Relaxed structures: MgPt2Al

In MgPt2Al, every Pt atom was replaced by Ni, Rh or La. Each began in the structure of MgPt2Al, and the atoms and the lattice relaxed within its symmetry.

MgPt2Al (P4/mmm), relaxed in LDA (GPAW):
{"group": "P4/mmm", "cell": {"a": 2.873, "c": 7.036}, "sites": [["Al", "1b", 0, 0, 0.5], ["Mg", "1a", 0, 0, 0], ["Pt", "2h", 0.5, 0.5, 0.2731]]}

MgPt2Al (P4/mmm), relaxed in mBEEF (VASP):
{"group": "P4/mmm", "cell": {"a": 2.873, "c": 7.053}, "sites": [["Al", "1b", 0, 0, 0.5], ["Mg", "1a", 0, 0, 0], ["Pt", "2h", 0.5, 0.5, 0.2743]]}

MgPt2Al (P4/mmm), relaxed in r2SCAN+rVV10 (our DFT code):
{"group": "P4/mmm", "cell": {"a": 2.894, "c": 7.083}, "sites": [["Al", "1b", 0, 0, 0.5], ["Mg", "1a", 0, 0, 0], ["Pt", "2h", 0.5, 0.5, 0.2739]]}

MgPt2Al (P4/mmm), relaxed in HISS (our DFT code):
{"group": "P4/mmm", "cell": {"a": 2.891, "c": 7.09}, "sites": [["Al", "1b", 0, 0, 0.5], ["Mg", "1a", 0, 0, 0], ["Pt", "2h", 0.5, 0.5, 0.2756]]}

MgPt2Al (P4/mmm), relaxed in HSE06 (our DFT code):
{"group": "P4/mmm", "cell": {"a": 2.911, "c": 7.051}, "sites": [["Al", "1b", 0, 0, 0.5], ["Mg", "1a", 0, 0, 0], ["Pt", "2h", 0.5, 0.5, 0.2751]]}

MgNi2Al (P4/mmm), relaxed in LDA (GPAW):
{"group": "P4/mmm", "cell": {"a": 2.83, "c": 6.114}, "sites": [["Al", "1b", 0, 0, 0.5], ["Mg", "1a", 0, 0, 0], ["Ni", "2h", 0.5, 0.5, 0.2761]]}

MgNi2Al (P4/mmm), relaxed in HISS (our DFT code):
{"group": "P4/mmm", "cell": {"a": 2.818, "c": 6.362}, "sites": [["Al", "1b", 0, 0, 0.5], ["Mg", "1a", 0, 0, 0], ["Ni", "2h", 0.5, 0.5, 0.279]]}

MgNi2Al (P4/mmm), relaxed in HSE06 (our DFT code):
{"group": "P4/mmm", "cell": {"a": 2.823, "c": 6.411}, "sites": [["Al", "1b", 0, 0, 0.5], ["Mg", "1a", 0, 0, 0], ["Ni", "2h", 0.5, 0.5, 0.2785]]}

MgRh2Al (P4/mmm), relaxed in LDA (GPAW):
{"group": "P4/mmm", "cell": {"a": 2.984, "c": 6.08}, "sites": [["Al", "1b", 0, 0, 0.5], ["Mg", "1a", 0, 0, 0], ["Rh", "2h", 0.5, 0.5, 0.2653]]}

MgRh2Al (P4/mmm), relaxed in mBEEF (VASP):
{"group": "P4/mmm", "cell": {"a": 2.993, "c": 6.121}, "sites": [["Al", "1b", 0, 0, 0.5], ["Mg", "1a", 0, 0, 0], ["Rh", "2h", 0.5, 0.5, 0.2666]]}

MgRh2Al (P4/mmm), relaxed in r2SCAN+rVV10 (our DFT code):
{"group": "P4/mmm", "cell": {"a": 3.002, "c": 6.124}, "sites": [["Al", "1b", 0, 0, 0.5], ["Mg", "1a", 0, 0, 0], ["Rh", "2h", 0.5, 0.5, 0.2655]]}

MgRh2Al (P4/mmm), relaxed in HISS (our DFT code):
{"group": "P4/mmm", "cell": {"a": 2.994, "c": 6.099}, "sites": [["Al", "1b", 0, 0, 0.5], ["Mg", "1a", 0, 0, 0], ["Rh", "2h", 0.5, 0.5, 0.2666]]}

MgLa2Al (P4/mmm), relaxed in LDA (GPAW):
{"group": "P4/mmm", "cell": {"a": 3.737, "c": 7.778}, "sites": [["Al", "1b", 0, 0, 0.5], ["La", "2h", 0.5, 0.5, 0.2658], ["Mg", "1a", 0, 0, 0]]}

MgLa2Al (P4/mmm), relaxed in mBEEF (VASP):
{"group": "P4/mmm", "cell": {"a": 3.811, "c": 7.926}, "sites": [["Al", "1b", 0, 0, 0.5], ["La", "2h", 0.5, 0.5, 0.2688], ["Mg", "1a", 0, 0, 0]]}

MgLa2Al (P4/mmm), relaxed in r2SCAN+rVV10 (our DFT code):
{"group": "P4/mmm", "cell": {"a": 3.83, "c": 7.965}, "sites": [["Al", "1b", 0, 0, 0.5], ["La", "2h", 0.5, 0.5, 0.2673], ["Mg", "1a", 0, 0, 0]]}

MgLa2Al (P4/mmm), relaxed in HISS (our DFT code):
{"group": "P4/mmm", "cell": {"a": 3.831, "c": 8.096}, "sites": [["Al", "1b", 0, 0, 0.5], ["La", "2h", 0.5, 0.5, 0.2679], ["Mg", "1a", 0, 0, 0]]}

MgLa2Al (P4/mmm), relaxed in HSE06 (our DFT code):
{"group": "P4/mmm", "cell": {"a": 3.822, "c": 8.069}, "sites": [["Al", "1b", 0, 0, 0.5], ["La", "2h", 0.5, 0.5, 0.2675], ["Mg", "1a", 0, 0, 0]]}

MgNi2Al (P4/mmm), held on the lattice of MgPt2Al, relaxed in r2SCAN (our DFT code):
{"group": "P4/mmm", "cell": {"a": 2.904, "c": 7.099}, "sites": [["Al", "1b", 0, 0, 0.5], ["Mg", "1a", 0, 0, 0], ["Ni", "2h", 0.5, 0.5, 0.293]]}

MgNi2Al (P4/mmm), held on the lattice of MgPt2Al, relaxed in PBEsol (our DFT code):
{"group": "P4/mmm", "cell": {"a": 2.892, "c": 7.109}, "sites": [["Al", "1b", 0, 0, 0.5], ["Mg", "1a", 0, 0, 0], ["Ni", "2h", 0.5, 0.5, 0.2924]]}

MgNi2Al (P4/mmm), held on the lattice of MgPt2Al, relaxed in LDA (GPAW):
{"group": "P4/mmm", "cell": {"a": 2.873, "c": 7.036}, "sites": [["Al", "1b", 0, 0, 0.5], ["Mg", "1a", 0, 0, 0], ["Ni", "2h", 0.5, 0.5, 0.2926]]}

MgNi2Al (P4/mmm), held on the lattice of MgPt2Al, relaxed in mBEEF (VASP):
{"group": "P4/mmm", "cell": {"a": 2.873, "c": 7.053}, "sites": [["Al", "1b", 0, 0, 0.5], ["Mg", "1a", 0, 0, 0], ["Ni", "2h", 0.5, 0.5, 0.2911]]}

MgNi2Al (P4/mmm), held on the lattice of MgPt2Al, relaxed in r2SCAN+rVV10 (our DFT code):
{"group": "P4/mmm", "cell": {"a": 2.894, "c": 7.083}, "sites": [["Al", "1b", 0, 0, 0.5], ["Mg", "1a", 0, 0, 0], ["Ni", "2h", 0.5, 0.5, 0.2921]]}

MgNi2Al (P4/mmm), held on the lattice of MgPt2Al, relaxed in HISS (our DFT code):
{"group": "P4/mmm", "cell": {"a": 2.891, "c": 7.09}, "sites": [["Al", "1b", 0, 0, 0.5], ["Mg", "1a", 0, 0, 0], ["Ni", "2h", 0.5, 0.5, 0.2953]]}

MgNi2Al (P4/mmm), held on the lattice of MgPt2Al, relaxed in HSE06 (our DFT code):
{"group": "P4/mmm", "cell": {"a": 2.911, "c": 7.051}, "sites": [["Al", "1b", 0, 0, 0.5], ["Mg", "1a", 0, 0, 0], ["Ni", "2h", 0.5, 0.5, 0.2939]]}
